Relaxed structures: KBa4Sb3O

One point defect at a time was put into KBa4Sb3O: O vacancy; O interstitial; Ba interstitial. The perfect cell has 36 atoms. Its lattice was held, and the atoms relaxed.

KBa4Sb3O (I4/mcm), relaxed in r2SCAN:
{"group": "I4/mcm", "cell": {"a": 8.905, "c": 16.682}, "sites": [["Ba", "16l", 0.1577, 0.3423, 0.1546], ["K", "4c", 0, 0, 0], ["O", "4b", 0, 0.5, 0.25], ["Sb", "4a", 0, 0, 0.25], ["Sb", "8h", 0.1152, 0.3848, 0.5]]}

A neutral O vacancy in KBa4Sb3O (I4/mcm), 36-atom cell, relaxed in r2SCAN:
{"group": "Amm2", "cell": {"a": 12.594, "b": 12.594, "c": 16.682}, "sites": [["Ba", "4c", 0.1578, 0, 0.9055], ["Ba", "4c", 0.1589, 0, 0.594], ["Ba", "4c", 0.3279, 0, 0.3877], ["Ba", "4c", 0.3425, 0, 0.0964], ["Ba", "4d", 0, 0.1574, 0.0967], ["Ba", "4d", 0, 0.1574, 0.4038], ["Ba", "4e", 0.5, 0.1593, 0.9057], ["Ba", "4e", 0.5, 0.1734, 0.6097], ["K", "8f", 0.2484, 0.2472, 0.75], ["O", "2a", 0, 0, 0.0009], ["O", "2a", 0, 0, 0.4989], ["O", "2b", 0.5, 0, 0.0011], ["Sb", "4c", 0.1209, 0, 0.2501], ["Sb", "4c", 0.3853, 0, 0.7497], ["Sb", "4d", 0, 0.1148, 0.7503], ["Sb", "4e", 0.5, 0.1227, 0.2499], ["Sb", "8f", 0.2517, 0.2472, 0.5]]}

A neutral O vacancy in KBa4Sb3O (I4/mcm), 36-atom cell, relaxed in PBE:
{"group": "Amm2", "cell": {"a": 12.633, "b": 12.633, "c": 16.736}, "sites": [["Ba", "4c", 0.1571, 0, 0.9054], ["Ba", "4c", 0.1582, 0, 0.594], ["Ba", "4c", 0.3286, 0, 0.3876], ["Ba", "4c", 0.3432, 0, 0.0965], ["Ba", "4d", 0, 0.1567, 0.0969], ["Ba", "4d", 0, 0.1567, 0.4037], ["Ba", "4e", 0.5, 0.1587, 0.9055], ["Ba", "4e", 0.5, 0.1728, 0.6099], ["K", "8f", 0.2483, 0.2472, 0.75], ["O", "2a", 0, 0, 0.001], ["O", "2a", 0, 0, 0.4989], ["O", "2b", 0.5, 0, 0.0011], ["Sb", "4c", 0.1218, 0, 0.2501], ["Sb", "4c", 0.3848, 0, 0.7495], ["Sb", "4d", 0, 0.1152, 0.7503], ["Sb", "4e", 0.5, 0.1231, 0.25], ["Sb", "8f", 0.2519, 0.247, 0.5]]}

A neutral O interstitial in KBa4Sb3O (I4/mcm), 36-atom cell, relaxed in r2SCAN:
37
Lattice="4.4526 4.4526 -8.3412 4.4526 4.4526 8.3412 8.9052 -8.9052 0" pbc="T T T"
Ba 10.308 -2.978 -5.756
Ba 7.516 3.117 -5.743
Sb 13.356 -4.383 -4.182
Sb 8.877 0.075 -4.169
O 8.94 -4.395 -4.149
O 4.39 0.093 -4.141
O 8.872 4.484 -4.108
Ba 7.559 -2.997 -2.572
Ba 11.937 -1.327 -2.558
Ba 5.827 1.523 -2.617
Ba 7.487 5.918 -2.552
Ba 10.324 -5.79 -2.546
Ba 10.278 3.075 -2.517
Sb 5.304 -1.083 -0.155
Sb 7.878 -5.385 0.041
Sb 9.953 -3.364 0.036
Sb 14.356 -0.969 0.048
Sb 3.454 1.114 0.009
Sb 7.845 3.485 0.038
K 13.308 4.412 0.003
Sb 9.914 5.53 0.035
K 8.899 -8.825 0.065
K 13.356 -4.388 0.078
K 8.76 0.004 0.104
Sb 12.268 1.045 0.055
O 6.531 -0.767 1.392
Ba 10.289 -5.756 2.642
Ba 7.481 -2.895 2.595
Ba 11.934 -1.345 2.641
Ba 5.938 1.343 2.621
Ba 10.274 3.114 2.629
Ba 7.459 5.942 2.575
O 8.93 -4.385 4.248
Sb 13.348 -4.38 4.218
Sb 8.955 0.113 4.38
Ba 7.392 3.147 5.718
Ba 10.299 -2.986 5.832

A neutral O interstitial in KBa4Sb3O (I4/mcm), 36-atom cell, relaxed in PBE:
37
Lattice="4.4664 4.4664 -8.3679 4.4664 4.4664 8.3679 8.9328 -8.9328 0" pbc="T T T"
Ba 10.331 -2.994 -5.771
Ba 7.52 3.13 -5.751
O 8.964 -4.408 -4.16
Sb 13.393 -4.396 -4.187
O 4.399 0.099 -4.158
Sb 8.9 0.075 -4.169
O 8.9 4.493 -4.124
Ba 10.349 -5.801 -2.551
Ba 7.584 -3.016 -2.573
Ba 11.983 -1.322 -2.564
Ba 5.826 1.516 -2.614
Ba 7.523 5.93 -2.562
Ba 10.302 3.092 -2.522
Sb 5.303 -1.107 -0.148
Sb 7.899 -5.403 0.044
Sb 9.998 -3.376 0.037
Sb 14.407 -0.975 0.05
Sb 3.454 1.117 0.018
Sb 7.867 3.493 0.037
K 13.345 4.422 0.013
Sb 9.951 5.554 0.035
K 8.924 -8.849 0.064
K 13.4 -4.404 0.075
K 8.815 0.008 0.056
Sb 12.306 1.054 0.057
O 6.595 -0.764 1.376
Ba 7.512 -2.9 2.593
Ba 11.977 -1.343 2.647
Ba 5.959 1.324 2.616
Ba 10.296 3.131 2.64
Ba 7.485 5.956 2.577
Ba 10.313 -5.764 2.652
Sb 13.39 -4.391 4.231
O 8.959 -4.396 4.264
Sb 8.984 0.118 4.408
Ba 7.411 3.168 5.73
Ba 10.324 -2.999 5.853

A neutral Ba interstitial in KBa4Sb3O (I4/mcm), 36-atom cell, spin-polarized, relaxed in r2SCAN:
37
Lattice="4.4526 4.4526 -8.3412 4.4526 4.4526 8.3412 8.9052 -8.9052 0" pbc="T T T"
K 13.275 -4.415 -8.266
K 8.823 0.038 -8.288
Ba 10.182 -3.066 -5.793
Ba 7.463 3.142 -5.793
Sb 8.823 0.038 -4.624
Sb 13.275 -4.415 -4.167
O 8.868 -4.469 -4.089
O 13.31 -0.027 -4.072
O 4.335 0.103 -4.072
O 8.778 4.545 -4.089
Ba 7.392 -3.142 -2.518
Ba 11.994 -1.516 -2.531
Ba 5.651 1.592 -2.531
Ba 10.253 3.217 -2.518
Ba 10.265 -5.803 -2.425
Ba 7.38 5.879 -2.425
K 8.823 0.038 -1.554
Sb 7.797 -5.456 0.073
K 13.275 -4.415 0.081
Sb 9.85 -3.151 0.084
Sb 14.314 -1.087 0.08
Sb 5.694 -0.921 0.079
Sb 11.951 0.997 0.079
Sb 3.331 1.163 0.08
Sb 7.795 3.227 0.084
Sb 9.849 5.531 0.073
Ba 8.823 0.038 1.388
Ba 10.248 -5.812 2.599
Ba 7.397 5.887 2.599
Ba 7.374 -3.172 2.679
Ba 12.035 -1.528 2.717
Ba 5.611 1.603 2.717
Ba 10.271 3.248 2.679
Sb 13.275 -4.415 4.349
Sb 8.823 0.038 4.63
Ba 10.177 -3.074 5.947
Ba 7.468 3.15 5.947

A neutral Ba interstitial in KBa4Sb3O (I4/mcm), 36-atom cell, spin-polarized, relaxed in PBE:
37
Lattice="4.4664 4.4664 -8.3679 4.4664 4.4664 8.3679 8.9328 -8.9328 0" pbc="T T T"
K 13.316 -4.428 -8.291
K 8.85 0.038 -8.316
Ba 10.202 -3.08 -5.806
Ba 7.498 3.156 -5.806
Sb 8.85 0.038 -4.661
Sb 13.316 -4.428 -4.182
O 8.895 -4.491 -4.098
O 13.354 -0.037 -4.085
O 4.346 0.113 -4.085
O 8.805 4.567 -4.098
Ba 7.411 -3.172 -2.525
Ba 12.046 -1.532 -2.537
Ba 5.654 1.607 -2.537
Ba 10.289 3.248 -2.525
Ba 10.292 -5.817 -2.429
Ba 7.408 5.892 -2.429
K 8.85 0.038 -1.579
Sb 7.825 -5.474 0.076
K 13.316 -4.428 0.087
Sb 9.878 -3.145 0.085
Sb 14.35 -1.081 0.082
Sb 5.709 -0.917 0.079
Sb 11.991 0.992 0.079
Sb 3.35 1.156 0.082
Sb 7.822 3.221 0.085
Sb 9.875 5.55 0.076
Ba 8.85 0.038 1.396
Ba 10.275 -5.826 2.605
Ba 7.425 5.901 2.605
Ba 7.398 -3.194 2.69
Ba 12.079 -1.54 2.725
Ba 5.621 1.616 2.725
Ba 10.302 3.27 2.69
Sb 13.316 -4.428 4.366
Sb 8.85 0.038 4.649
Ba 10.2 -3.089 5.962
Ba 7.5 3.164 5.962
